Relaxed structures: Ti16FeCo15

A second Fe atom was put on Co sites at different distances from the first, in Fe-doped TiCo. All runs used one cell of 32 atoms, in which the atoms and the lattice relaxed.

Ti16FeCo15 (Fm-3m), spin-polarized, relaxed in r2SCAN:
{"group": "Fm-3m", "cell": {"a": 11.95}, "sites": [["Co", "4b", 0, 0, 0.5], ["Co", "8c", 0.25, 0.25, 0.25], ["Co", "24d", 0, 0.25, 0.25], ["Co", "24e", 0, 0, 0.2505], ["Fe", "4a", 0, 0, 0], ["Ti", "32f", 0.1243, 0.1243, 0.1243], ["Ti", "32f", 0.1252, 0.1252, 0.3748]]}

Ti16FeCo15 (Fm-3m), spin-polarized, relaxed in PBEsol:
{"group": "Fm-3m", "cell": {"a": 11.759}, "sites": [["Co", "4b", 0, 0, 0.5], ["Co", "8c", 0.25, 0.25, 0.25], ["Co", "24d", 0, 0.25, 0.25], ["Co", "24e", 0, 0, 0.25], ["Fe", "4a", 0, 0, 0], ["Ti", "32f", 0.1244, 0.1244, 0.1244], ["Ti", "32f", 0.1252, 0.1252, 0.3748]]}

Ti8FeCo7 (I4/mmm), close pair, spin-polarized, relaxed in r2SCAN:
{"group": "I4/mmm", "cell": {"a": 8.449, "c": 11.945}, "sites": [["Co", "4e", 0, 0, 0.3755], ["Co", "8g", 0, 0.5, 0.125], ["Co", "16m", 0.2492, 0.2492, 0.375], ["Fe", "4e", 0, 0, 0.1254], ["Ti", "8i", 0, 0.2474, 0], ["Ti", "8j", 0, 0.2509, 0.5], ["Ti", "16n", 0, 0.249, 0.249]]}

Ti8FeCo7 (I4/mmm), close pair, spin-polarized, relaxed in PBEsol:
{"group": "I4/mmm", "cell": {"a": 8.311, "c": 11.758}, "sites": [["Co", "4e", 0, 0, 0.3749], ["Co", "8g", 0, 0.5, 0.1249], ["Co", "16m", 0.25, 0.25, 0.375], ["Fe", "4e", 0, 0, 0.1251], ["Ti", "8i", 0, 0.2477, 0], ["Ti", "8j", 0, 0.2508, 0.5], ["Ti", "16n", 0, 0.2492, 0.2492]]}

Ti8FeCo7 (Cmmm), middle pair, spin-polarized, relaxed in r2SCAN:
{"group": "Cmmm", "cell": {"a": 8.449, "b": 11.946, "c": 4.225}, "sites": [["Co", "2c", 0, 0.5, 0.5], ["Co", "4e", 0.25, 0.25, 0], ["Co", "4g", 0.2486, 0.5, 0], ["Co", "4j", 0, 0.2507, 0.5], ["Fe", "2d", 0, 0, 0.5], ["Ti", "4i", 0, 0.1237, 0], ["Ti", "4i", 0, 0.3745, 0], ["Ti", "8q", 0.2481, 0.1245, 0.5]]}

Ti8FeCo7 (Cmmm), middle pair, spin-polarized, relaxed in PBEsol:
{"group": "Cmmm", "cell": {"a": 8.313, "b": 11.756, "c": 4.156}, "sites": [["Co", "2c", 0, 0.5, 0.5], ["Co", "4e", 0.25, 0.25, 0], ["Co", "4g", 0.2499, 0.5, 0], ["Co", "4j", 0, 0.2499, 0.5], ["Fe", "2d", 0, 0, 0.5], ["Ti", "4i", 0, 0.1239, 0], ["Ti", "4i", 0, 0.3745, 0], ["Ti", "8q", 0.2484, 0.1246, 0.5]]}

Ti8FeCo7 (Fd-3m), far pair, spin-polarized, relaxed in r2SCAN:
{"group": "Fd-3m", "origin": 2, "cell": {"a": 11.947}, "sites": [["Co", "8b", 0.125, 0.125, 0.625], ["Co", "48f", 0.1243, 0.375, 0.875], ["Fe", "8a", 0.125, 0.125, 0.125], ["Ti", "16c", 0, 0, 0], ["Ti", "16d", 0, 0, 0.5], ["Ti", "32e", 0.0009, 0.0009, 0.2491]]}

Ti8FeCo7 (Fd-3m), far pair, spin-polarized, relaxed in PBEsol:
{"group": "Fd-3m", "origin": 2, "cell": {"a": 11.756}, "sites": [["Co", "8b", 0.125, 0.125, 0.625], ["Co", "48f", 0.125, 0.375, 0.375], ["Fe", "8a", 0.125, 0.125, 0.125], ["Ti", "16c", 0, 0, 0], ["Ti", "16d", 0, 0, 0.5], ["Ti", "32e", 0.0008, 0.0008, 0.2492]]}
